Relaxed structures: Nb2GaC

In Nb2GaC, one Nb atom in 16 was replaced by Zr or Mo. All runs used one cell of 32 atoms, in which the atoms and the lattice relaxed.

Nb2GaC (P63/mmc), relaxed in r2SCAN:
{"group": "P6_3/mmc", "cell": {"a": 3.136, "c": 13.565}, "sites": [["C", "2a", 0, 0, 0], ["Ga", "2c", "1/3", "2/3", 0.25], ["Nb", "4f", "1/3", "2/3", 0.5902]]}

Nb2GaC (P63/mmc), relaxed in HSEsol:
{"group": "P6_3/mmc", "cell": {"a": 3.101, "c": 13.47}, "sites": [["C", "2a", 0, 0, 0], ["Ga", "2d", "1/3", "2/3", 0.75], ["Nb", "4f", "1/3", "2/3", 0.0897]]}

Zr substituting for Nb in Nb2GaC (P63/mmc), 1 in 16, relaxed in r2SCAN:
{"group": "P3m1", "cell": {"a": 6.293, "c": 13.599}, "sites": [["C", "1b", "1/3", "2/3", 0.0007], ["C", "1b", "1/3", "2/3", 0.4992], ["C", "3d", 0.332, 0.166, 0.0005], ["C", "3d", 0.3355, 0.1678, 0.498], ["Ga", "1a", 0, 0, 0.2495], ["Ga", "1c", "2/3", "1/3", 0.7494], ["Ga", "3d", 0.0019, 0.501, 0.2492], ["Ga", "3d", 0.1748, 0.3495, 0.7524], ["Nb", "1a", 0, 0, 0.9082], ["Nb", "1c", "2/3", "1/3", 0.0909], ["Nb", "1c", "2/3", "1/3", 0.4072], ["Nb", "3d", 0.1664, 0.3327, 0.09], ["Nb", "3d", 0.1665, 0.3331, 0.409], ["Nb", "3d", 0.5005, 0.001, 0.912], ["Nb", "3d", 0.5009, 0.0018, 0.5883], ["Zr", "1a", 0, 0, 0.5963]]}

Zr substituting for Nb in Nb2GaC (P63/mmc), 1 in 16, relaxed in PBEsol:
{"group": "P3m1", "cell": {"a": 6.25, "c": 13.521}, "sites": [["C", "1b", "1/3", "2/3", 0.0007], ["C", "1b", "1/3", "2/3", 0.4992], ["C", "3d", 0.3321, 0.166, 0.0005], ["C", "3d", 0.3354, 0.1677, 0.4981], ["Ga", "1a", 0, 0, 0.2495], ["Ga", "1c", "2/3", "1/3", 0.7495], ["Ga", "3d", 0.0016, 0.5008, 0.2492], ["Ga", "3d", 0.174, 0.3481, 0.7524], ["Nb", "1a", 0, 0, 0.9089], ["Nb", "1c", "2/3", "1/3", 0.0905], ["Nb", "1c", "2/3", "1/3", 0.4076], ["Nb", "3d", 0.1664, 0.3328, 0.0898], ["Nb", "3d", 0.1665, 0.3331, 0.4093], ["Nb", "3d", 0.5004, 0.0009, 0.9121], ["Nb", "3d", 0.5008, 0.0016, 0.5881], ["Zr", "1a", 0, 0, 0.5957]]}

Zr substituting for Nb in Nb2GaC (P63/mmc), 1 in 16, relaxed in HSE06:
{"group": "P3m1", "cell": {"a": 6.26, "c": 13.596}, "sites": [["C", "1b", "1/3", "2/3", 0.0006], ["C", "1b", "1/3", "2/3", 0.4993], ["C", "3d", 0.3322, 0.1661, 0.0005], ["C", "3d", 0.3355, 0.1678, 0.498], ["Ga", "1a", 0, 0, 0.2494], ["Ga", "1c", "2/3", "1/3", 0.7494], ["Ga", "3d", 0.002, 0.501, 0.2491], ["Ga", "3d", 0.1738, 0.3475, 0.7527], ["Nb", "1a", 0, 0, 0.9094], ["Nb", "1c", "2/3", "1/3", 0.09], ["Nb", "1c", "2/3", "1/3", 0.4078], ["Nb", "3d", 0.1664, 0.3328, 0.0891], ["Nb", "3d", 0.1666, 0.3331, 0.4099], ["Nb", "3d", 0.5005, 0.001, 0.9129], ["Nb", "3d", 0.501, 0.002, 0.5875], ["Zr", "1a", 0, 0, 0.5952]]}

Mo substituting for Nb in Nb2GaC (P63/mmc), 1 in 16, relaxed in r2SCAN:
{"group": "P3m1", "cell": {"a": 6.274, "c": 13.487}, "sites": [["C", "1b", "1/3", "2/3", 0.5008], ["C", "1b", "1/3", "2/3", 0.9991], ["C", "3d", 0.3353, 0.1676, 0.5016], ["C", "3d", 0.3353, 0.1677, 0.9996], ["Ga", "1a", 0, 0, 0.2503], ["Ga", "1c", "2/3", "1/3", 0.7498], ["Ga", "3d", 0.0012, 0.5006, 0.2507], ["Ga", "3d", 0.159, 0.318, 0.7481], ["Mo", "1a", 0, 0, 0.5856], ["Nb", "1a", 0, 0, 0.9121], ["Nb", "1c", "2/3", "1/3", 0.09], ["Nb", "1c", "2/3", "1/3", 0.4108], ["Nb", "3d", 0.0005, 0.5003, 0.9078], ["Nb", "3d", 0.0008, 0.5004, 0.5912], ["Nb", "3d", 0.1665, 0.3329, 0.4114], ["Nb", "3d", 0.1671, 0.3341, 0.0901]]}

Mo substituting for Nb in Nb2GaC (P63/mmc), 1 in 16, relaxed in PBEsol:
{"group": "P3m1", "cell": {"a": 6.23, "c": 13.419}, "sites": [["C", "1b", "1/3", "2/3", 0.5008], ["C", "1b", "1/3", "2/3", 0.9992], ["C", "3d", 0.3344, 0.1672, 0.5016], ["C", "3d", 0.3351, 0.1675, 0.9996], ["Ga", "1a", 0, 0, 0.2502], ["Ga", "1c", "2/3", "1/3", 0.7499], ["Ga", "3d", 0.0008, 0.5004, 0.2506], ["Ga", "3d", 0.1601, 0.3201, 0.7482], ["Mo", "1a", 0, 0, 0.5857], ["Nb", "1a", 0, 0, 0.9119], ["Nb", "1c", "2/3", "1/3", 0.0898], ["Nb", "1c", "2/3", "1/3", 0.4111], ["Nb", "3d", 0.0005, 0.5003, 0.9082], ["Nb", "3d", 0.0007, 0.5003, 0.591], ["Nb", "3d", 0.1665, 0.333, 0.4114], ["Nb", "3d", 0.167, 0.334, 0.0899]]}

Mo substituting for Nb in Nb2GaC (P63/mmc), 1 in 16, relaxed in HSE06:
{"group": "P3m1", "cell": {"a": 6.239, "c": 13.489}, "sites": [["C", "1b", "1/3", "2/3", 0.5007], ["C", "1b", "1/3", "2/3", 0.9992], ["C", "3d", 0.3352, 0.1676, 0.9996], ["C", "3d", 0.3355, 0.1678, 0.5015], ["Ga", "1a", 0, 0, 0.2502], ["Ga", "1c", "2/3", "1/3", 0.75], ["Ga", "3d", 0.0013, 0.5007, 0.2507], ["Ga", "3d", 0.1599, 0.3198, 0.7481], ["Mo", "1a", 0, 0, 0.585], ["Nb", "1a", 0, 0, 0.9127], ["Nb", "1c", "2/3", "1/3", 0.0891], ["Nb", "1c", "2/3", "1/3", 0.4116], ["Nb", "3d", 0.0005, 0.5003, 0.9088], ["Nb", "3d", 0.0007, 0.5004, 0.5903], ["Nb", "3d", 0.1664, 0.3329, 0.4123], ["Nb", "3d", 0.1671, 0.3341, 0.0893]]}

Mo substituting for Nb in Nb2GaC (P63/mmc), 1 in 16, relaxed in HSEsol:
{"group": "P3m1", "cell": {"a": 6.203, "c": 13.393}, "sites": [["C", "1b", "1/3", "2/3", 0.5007], ["C", "1b", "1/3", "2/3", 0.9992], ["C", "3d", 0.3352, 0.1676, 0.9996], ["C", "3d", 0.3354, 0.1677, 0.5016], ["Ga", "1a", 0, 0, 0.2502], ["Ga", "1c", "2/3", "1/3", 0.7499], ["Ga", "3d", 0.0014, 0.5007, 0.2507], ["Ga", "3d", 0.1596, 0.3193, 0.7481], ["Mo", "1a", 0, 0, 0.5853], ["Nb", "1a", 0, 0, 0.9124], ["Nb", "1c", "2/3", "1/3", 0.0895], ["Nb", "1c", "2/3", "1/3", 0.4113], ["Nb", "3d", 0.0005, 0.5003, 0.9084], ["Nb", "3d", 0.0008, 0.5004, 0.5907], ["Nb", "3d", 0.1665, 0.3329, 0.4119], ["Nb", "3d", 0.1671, 0.3341, 0.0897]]}
